Relaxed structures: HfZrTi2O8

Biaxial strain was applied to HfZrTi2O8 in the (001) plane. Positive strain is tensile. Indices refer to the conventional cell of the ordered crystal (Imm2). On the tetragonal axes of the simpler crystal in which Zr and Hf aren't told apart, (001) is of the type {001}. The atoms and the rest of the lattice relaxed, so that the only stress is the imposed one.

HfZrTi2O8 (Imm2), -0.8% biaxial strain in the (001) plane, relaxed in PBEsol (Quantum ESPRESSO):
{"group": "Imm2", "cell": {"a": 6.613, "b": 6.626, "c": 6.205}, "sites": [["Hf", "2b", 0, 0.5, 0.4994], ["O", "4c", 0.1922, 0, 0.0155], ["O", "4c", 0.1974, 0, 0.4849], ["O", "4d", 0, 0.3035, 0.2373], ["O", "4d", 0, 0.3087, 0.7641], ["Ti", "2a", 0, 0, 0.2488], ["Ti", "2b", 0, 0.5, 0.9996], ["Zr", "2a", 0, 0, 0.7487]]}

HfZrTi2O8 (Imm2), +0.8% biaxial strain in the (001) plane, relaxed in PBEsol (Quantum ESPRESSO):
{"group": "Imm2", "cell": {"a": 6.72, "b": 6.733, "c": 6.143}, "sites": [["Hf", "2b", 0, 0.5, 0.5], ["O", "4c", 0.1928, 0, 0.0154], ["O", "4c", 0.1964, 0, 0.4844], ["O", "4d", 0, 0.3045, 0.2366], ["O", "4d", 0, 0.3083, 0.7641], ["Ti", "2a", 0, 0, 0.2496], ["Ti", "2b", 0, 0.5, 0.0001], ["Zr", "2a", 0, 0, 0.7494]]}

HfZrTi2O8 (Imm2), +1.6% biaxial strain in the (001) plane, relaxed in PBEsol (Quantum ESPRESSO):
{"group": "Imm2", "cell": {"a": 6.773, "b": 6.786, "c": 6.116}, "sites": [["Hf", "2b", 0, 0.5, 0.5004], ["O", "4c", 0.1929, 0, 0.0153], ["O", "4c", 0.1956, 0, 0.4841], ["O", "4d", 0, 0.3052, 0.2362], ["O", "4d", 0, 0.3083, 0.7641], ["Ti", "2a", 0, 0, 0.25], ["Ti", "2b", 0, 0.5, 0.0003], ["Zr", "2a", 0, 0, 0.7499]]}

HfZrTi2O8 (Imm2), +1.6% biaxial strain in the (001) plane, other dimensions held, relaxed in PBEsol (Quantum ESPRESSO):
{"group": "Imm2", "cell": {"a": 6.773, "b": 6.786, "c": 6.169}, "sites": [["Hf", "2b", 0, 0.5, 0.5005], ["O", "4c", 0.1925, 0, 0.0153], ["O", "4c", 0.195, 0, 0.4841], ["O", "4d", 0, 0.3058, 0.2362], ["O", "4d", 0, 0.3086, 0.7639], ["Ti", "2a", 0, 0, 0.2501], ["Ti", "2b", 0, 0.5, 0.0003], ["Zr", "2a", 0, 0, 0.7501]]}
